Triclinic TiVMo2O8 from first principles

TiVMo2O8 was modelled from TiV3O8 (C2/m; itself made from VO2 by substitution) by replacing 66.7% of the V by Mo in an ordered pattern.

PBEsol: plane-wave DFT, gave the structure
CHGNet 0.3.0: machine-learned potential, relaxed for itself
r2SCAN+rVV10: meta-GGA DFT, at the PBEsol geometry

Computing times, on virtual CPUs of a shared Intel Xeon (Granite Rapids) server
Method | k-points | One run
PBEsol | 6×6×7 | 1.8 min on 6 CPUs
r2SCAN+rVV10 | 6×6×7 | 2 min on 6 CPUs
CHGNet 0.3.0 | n/a | under 1 s on 1 CPU
One run is the wall time to compute the 12-atom cell from scratch, at fixed geometry with those k-points, plus any analysis of its bands, orbitals and charges, which differs between methods.

PBEsol often misses the gap of magnetic compounds like this one. Bulk TiVMo2O8 was computed with parallel spins. At its relaxed geometry under PBEsol, the lower of two antiparallel starts ends within 15 meV per magnetic atom, so the true order is left open.

{"space_group": "P-1 (No. 2)", "abc_angstrom": [4.725, 5.499, 5.513], "angles": [61.24, 89.85, 89.79], "sites": [["O", "2i", 0.2942, 0.1452, 0.1523], ["O", "2i", 0.7073, 0.3501, 0.3563], ["O", "2i", 0.208, 0.6444, 0.1473], ["O", "2i", 0.2122, 0.1474, 0.6451], ["Ti", "1a", 0, 0, 0], ["Mo", "1e", 0.5, 0.5, 0], ["Mo", "1g", 0, 0.5, 0.5], ["V", "1f", 0.5, 0, 0.5]]}

Property | Method and value
Formation energy (eV/atom) | PBEsol gives −2.315
Spin moment per atom (μB) | PBEsol gives 0.05, r2SCAN+rVV10 gives 0.37
Volume per atom (Å³) | PBEsol gives 10.46, CHGNet 0.3.0 gives 11.38
Bulk modulus (GPa) | CHGNet 0.3.0 gives 170

It has no band gap in PBEsol, and the states at the Fermi level are mainly Mo d and V d. The hybrid HSE06 in a DFT program has no result, as its electronic state failed the program's own checks.

At 0 K, CHGNet 0.3.0 finds it unstable, with imaginary vibration at the zone centre (down to 38i cm⁻¹).